Relaxed structures: PtCu2Al

Films of PtCu2Al with (100) faces were cut to different thicknesses. Each has the bulk's composition, and bare surfaces. The in-plane lattice was held at the bulk's, and all atoms relaxed.

PtCu2Al (I-4m2), relaxed in r2SCAN:
{"group": "I-4m2", "cell": {"a": 3.763, "c": 7.34}, "sites": [["Al", "2c", 0, 0.5, 0.25], ["Cu", "2a", 0, 0, 0], ["Cu", "2d", 0, 0.5, 0.75], ["Pt", "2b", 0, 0, 0.5]]}

The (100) surface of PtCu2Al (I-4m2), 3.7 Å film, relaxed in r2SCAN:
8
Lattice="3.7628 0 0 0 7.3401 0 0 0 14.8684" pbc="T T F"
Cu 1.881 3.444 6.41
Cu 0 5.686 6.356
Al 0 1.728 6.694
Pt 1.881 0.153 6.757
Pt 0 3.823 8.111
Al 1.881 5.398 8.174
Cu 1.881 2.016 8.513
Cu 0 7.114 8.459

The (100) surface of PtCu2Al (I-4m2), 3.7 Å film, relaxed in PBEsol:
8
Lattice="3.7368 0 0 0 7.3661 0 0 0 14.8684" pbc="T T F"
Cu 1.868 3.526 6.431
Cu 0 5.661 6.399
Pt 1.868 0.118 6.724
Al 0 1.744 6.66
Pt 0 3.801 8.144
Al 1.868 5.427 8.208
Cu 0 7.209 8.437
Cu 1.868 1.978 8.47

The (100) surface of PtCu2Al (I-4m2), 5.6 Å film, relaxed in r2SCAN:
12
Lattice="3.7628 0 0 0 7.3401 0 0 0 16.7368" pbc="T T F"
Pt 1.881 0.052 6.549
Al 0 1.767 6.517
Cu 0 5.531 6.516
Cu 1.881 3.643 6.567
Cu 1.881 1.853 8.368
Pt 0 3.686 8.368
Al 1.881 5.533 8.368
Cu 0 7.313 8.368
Pt 1.881 0.052 10.188
Al 0 1.767 10.22
Cu 1.881 3.643 10.17
Cu 0 5.531 10.221

The (100) surface of PtCu2Al (I-4m2), 5.6 Å film, relaxed in PBEsol:
12
Lattice="3.7368 0 0 0 7.3661 0 0 0 16.7368" pbc="T T F"
Al 0 1.777 6.52
Cu 0 5.547 6.524
Pt 1.868 0.041 6.562
Cu 1.868 3.668 6.577
Cu 1.868 1.859 8.368
Pt 0 3.694 8.368
Al 1.868 5.55 8.368
Cu 0 7.346 8.368
Pt 1.868 0.041 10.175
Al 0 1.777 10.217
Cu 1.868 3.668 10.16
Cu 0 5.547 10.213

The (100) surface of PtCu2Al (I-4m2), 7.5 Å film, relaxed in r2SCAN:
16
Lattice="3.7628 0 0 0 7.3401 0 0 0 18.6052" pbc="T T F"
Al 0 1.751 6.506
Cu 1.881 3.566 6.524
Cu 0 5.562 6.507
Pt 1.881 0.089 6.56
Pt 0 3.681 8.291
Al 1.881 5.535 8.303
Cu 0 0.002 8.428
Cu 1.881 1.834 8.431
Cu 1.881 3.672 10.177
Cu 0 5.504 10.174
Pt 1.881 0.011 10.314
Al 0 1.865 10.302
Pt 0 3.759 12.045
Cu 1.881 1.891 12.098
Al 1.881 5.421 12.099
Cu 0 7.236 12.082

The (100) surface of PtCu2Al (I-4m2), 7.5 Å film, relaxed in PBEsol:
16
Lattice="3.7368 0 0 0 7.3661 0 0 0 18.6052" pbc="T T F"
Al 0 1.765 6.523
Cu 1.868 3.61 6.543
Cu 0 5.567 6.516
Pt 1.868 0.067 6.577
Pt 0 3.696 8.313
Al 1.868 5.551 8.32
Cu 1.868 1.843 8.417
Cu 0 7.365 8.426
Cu 1.868 3.682 10.18
Cu 0 5.526 10.188
Pt 1.868 0.013 10.292
Al 0 1.868 10.285
Pt 0 3.75 12.028
Cu 1.868 1.884 12.089
Al 1.868 5.448 12.082
Cu 0 7.293 12.062
